Crystal record: BaSr3Pb4Bi4S2 (Amm2)

This crystal was built from Sr2Ca2Bi2S (I4/mmm) by replacing 25% of the Sr by Ba in an ordered pattern, then replacing Ca by Pb.

r2SCAN: meta-GGA DFT (VASP), gave the structure
HSE06: hybrid DFT (VASP), at the r2SCAN geometry
PBEsol: plane-wave DFT (GPAW), relaxed for itself
SevenNet-l3i5: machine-learned potential, relaxed for itself

Computing times, on virtual CPUs of a shared Intel Xeon server
Method | k-points | One run
r2SCAN (VASP) | 4×4×4 | not given
r2SCAN (GPAW) | 4×4×4 | 13 min on 8 CPUs
PBEsol (GPAW) | 4×4×4 | 5.3 min on 8 CPUs
MS2 (VASP) | 4×4×4 | not given
HSE06 (VASP) | 3×2×3 | not given
SevenNet-l3i5 | n/a | under 1 s on 1 CPU
One run is the wall time to compute the 14-atom cell from scratch, at fixed geometry with those k-points, plus any analysis of its bands, orbitals and charges, which differs between methods.

A machine-learned potential finds that this structure, once disturbed, distorts and gains at least 48 meV per atom. Spin-orbit coupling is left out of the properties listed below, though the crystal holds Bi and Pb. The formation energy's elemental references include the S8 molecule.

The crystal is orthorhombic, Amm2 (No. 38), with a = 7.749 Å, b = 7.746 Å, c = 17.353 Å. Its sites are S 2a (0, 0, 0.0084), 2b (1/2, 0, 0.4977); Pb 8f (0.250, 0.250, 0); Ba 2a (0, 0, 0.8313); Sr 2b (1/2, 0, 0.3297), 2b (1/2, 0, 0.6666), 2a (0, 0, 0.1727); Bi 2a (0, 0, 0.6279), 2b (1/2, 0, 0.1323), 2b (1/2, 0, 0.8649), 2a (0, 0, 0.3683).

Property | r2SCAN | HSE06 | PBEsol | SevenNet-l3i5
Band gap (eV) | 0.12 | 0.23 | 0.00 | n/a
Formation energy (eV/atom) | −0.711 | n/a | −0.584 | −0.559
Volume per atom (Å³) | 37.20 | n/a | 35.79 | 38.16

The r2SCAN gap is so narrow that the bands may be crossed or inverted.

At 0 K, SevenNet-l3i5 finds it unstable, with imaginary vibration at the zone centre (down to 51i cm⁻¹).